Relaxed structures: Ta2NbC3

Films of Ta2NbC3 with (100) faces were cut to different thicknesses. Each has the bulk's composition, and bare surfaces. The in-plane lattice was held at the bulk's, and all atoms relaxed.

The (100) surface of Ta2NbC3 (C2/m), 6.7 Å film, relaxed in PBEsol (GPAW):
12
Lattice="3.1419 0 0 0 6.286 0 0 0 17.4933" pbc="T T F"
C 0 0.015 6.454
C 0 3.123 6.454
Ta 1.571 1.569 6.67
Nb 1.571 4.712 6.674
C 1.571 1.569 8.747
Ta 0 3.177 8.747
C 1.571 4.712 8.747
Ta 0 6.247 8.747
Ta 1.571 1.569 10.823
Nb 1.571 4.712 10.82
C 0 0.015 11.039
C 0 3.123 11.039

The (100) surface of Ta2NbC3 (C2/m), 13.3 Å film, relaxed in PBEsol (GPAW):
24
Lattice="3.1419 0 0 0 6.286 0 0 0 24.1599" pbc="T T F"
C 0 0.013 6.478
C 0 3.125 6.481
Ta 1.571 1.569 6.663
Nb 1.571 4.711 6.661
C 1.571 1.568 8.73
C 1.571 4.711 8.727
Ta 0 3.169 8.789
Ta 0 6.254 8.779
Nb 1.571 4.716 10.935
C 0 0.012 10.988
Ta 1.571 1.563 10.956
C 0 3.125 10.992
C 1.571 1.583 13.168
Ta 0 3.145 13.204
C 1.571 4.696 13.172
Nb 0 6.278 13.225
Ta 1.571 1.539 15.371
C 0 3.14 15.43
Ta 1.571 4.74 15.38
C 0 6.283 15.432
Ta 0 3.139 17.497
Nb 0 6.283 17.499
C 1.571 1.583 17.678
C 1.571 4.695 17.682

The (100) surface of Ta2NbC3 (C2/m), 20.0 Å film, relaxed in PBEsol (GPAW):
36
Lattice="3.1419 0 0 0 6.286 0 0 0 30.8265" pbc="T T F"
C 0 0.013 6.481
C 0 3.123 6.484
Ta 1.571 1.568 6.661
Nb 1.571 4.711 6.662
C 1.571 1.568 8.733
C 1.571 4.711 8.732
Ta 0 3.17 8.788
Ta 0 6.251 8.782
Nb 1.571 4.715 10.945
C 0 0.012 10.984
Ta 1.571 1.564 10.97
C 0 3.124 10.989
C 1.571 1.581 13.177
Ta 0 3.146 13.211
C 1.571 4.698 13.183
Nb 0 6.276 13.221
Ta 1.571 1.552 15.401
C 0 3.139 15.413
Ta 1.571 4.726 15.426
C 0 6.282 15.413
Nb 0 0.002 17.606
C 1.571 1.579 17.644
Ta 0 3.131 17.616
C 1.571 4.697 17.65
C 0 3.153 19.838
C 0 6.265 19.843
Nb 1.571 1.562 19.882
Ta 1.571 4.713 19.856
Ta 0 0.026 22.044
Ta 0 3.107 22.039
C 1.571 1.566 22.094
C 1.571 4.71 22.093
Nb 1.571 1.566 24.165
Ta 1.571 4.709 24.165
C 0 3.154 24.343
C 0 6.264 24.345
